Computed properties of HfZrTi2VN5 (Imm2)

This crystal was modelled from Zr2Ti2VN5 (Imm2; itself made from TiN by substitution) by replacing 50% of the Zr by Hf in an ordered pattern.

The DFT code relaxed the cell in PBEsol, with the DFT code's soft PAW datasets, plane waves to 420 eV, Gaussian smearing of 0.1 eV. That geometry also served for r2SCAN. A copy was also relaxed with the machine-learned potential SevenNet-l3i5.

Computing times, on virtual CPUs of a shared Intel Xeon (Granite Rapids) server
Method | k-points | One run
PBEsol | 11×11×11 | 1.9 min on 16 CPUs
r2SCAN | 11×11×11 | 5.3 min on 6 CPUs
SevenNet-l3i5 | n/a | 1.2 s on 1 CPU
One run is the wall time to compute the 10-atom cell from scratch, at fixed geometry with those k-points, plus any analysis of its bands, orbitals and charges, which differs between methods.

The density of states is a broadened average over interpolated bands, and can be 20% or more from the value at the Fermi level itself. The spins were started parallel, and another order may lie lower.

The crystal is orthorhombic (Imm2). Its primitive cell in POSCAR format:
HfZrTi2VN5
1.0
-3.0595 0 0
0 4.3483 0
1.5297 -2.1741 -7.6303
N Ti V Hf Zr
5 2 1 1 1
Direct
0.0082 0.5082 0.0165
0.5944 0.0944 0.1889
0.1998 0.6998 0.3996
0.798 0.298 0.596
0.4003 0.9003 0.8006
0.0015 0.0015 0.003
0.8 0.8 0.6001
0.5986 0.5986 0.1973
0.1956 0.1956 0.3913
0.4034 0.4034 0.8069

Property | PBEsol | SevenNet-l3i5 | r2SCAN
Formation energy (eV/atom) | −1.703 | −1.573 | n/a
Spin moment per atom (μB) | 0.05 | n/a | 0.16
Volume per atom (Å³) | 10.15 | 10.49 | n/a
Bulk modulus (GPa) | n/a | 262 | n/a
Density of states within 0.4 eV of E_F (states/eV per atom) | 0.51 | n/a | 0.42

It has no band gap in PBEsol, and the states at the Fermi level are mainly V d and Ti d. The hybrid HSEsol in a DFT program has no result, as its electronic state failed the program's own checks.

At 0 K, SevenNet-l3i5 finds no imaginary vibration in a supercell of 80 atoms.